Relaxed structures: GaAlO3

In GaAlO3, one Al atom in 8 was replaced by Zn, Ge or Hg. All runs used one cell of 40 atoms, in which the atoms and the lattice relaxed.

Zn substituting for Al in GaAlO3 (R32), 1 in 8, spin-polarized, relaxed in PBEsol:
{"group": "R3", "cell": {"a": 9.82, "c": 13.28}, "sites": [["Al", "3a", 0, 0, 0.8987], ["Al", "9b", 0.1664, 0.8328, 0.4366], ["Al", "9b", 0.1679, 0.3366, 0.2309], ["Ga", "3a", 0, 0, 0.3958], ["Ga", "3a", 0, 0, 0.605], ["Ga", "9b", 0, 0.4995, 0.3958], ["Ga", "9b", 0.1658, 0.8312, 0.9383], ["O", "9b", 0.0013, 0.8438, 0.5002], ["O", "9b", 0.0074, 0.8344, 0.8328], ["O", "9b", 0.0083, 0.335, 0.8317], ["O", "9b", 0.0205, 0.186, 0.3323], ["O", "9b", 0.0207, 0.686, 0.3346], ["O", "9b", 0.1523, 0.0019, 0.9951], ["O", "9b", 0.1554, 0.6773, 0.8354], ["O", "9b", 0.1668, 0.4803, 0.3331], ["Zn", "3a", 0, 0, 0.1103]]}

Hg substituting for Al in GaAlO3 (R32), 1 in 8, spin-polarized, relaxed in PBEsol:
{"group": "R3", "cell": {"a": 9.904, "c": 13.36}, "sites": [["Al", "3a", 0, 0, 0.897], ["Al", "9b", 0.1659, 0.8324, 0.4373], ["Al", "9b", 0.1697, 0.3414, 0.232], ["Ga", "3a", 0, 0, 0.3952], ["Ga", "3a", 0, 0, 0.6039], ["Ga", "9b", 0.0006, 0.5028, 0.6073], ["Ga", "9b", 0.0064, 0.502, 0.3959], ["Hg", "3a", 0, 0, 0.1206], ["O", "9b", 0.003, 0.8464, 0.5001], ["O", "9b", 0.006, 0.8364, 0.8315], ["O", "9b", 0.0085, 0.337, 0.8296], ["O", "9b", 0.0207, 0.1852, 0.3302], ["O", "9b", 0.0216, 0.6856, 0.3364], ["O", "9b", 0.1377, 0.6788, 0.838], ["O", "9b", 0.1597, 0.0072, 0.9907], ["O", "9b", 0.1686, 0.4807, 0.3322]]}
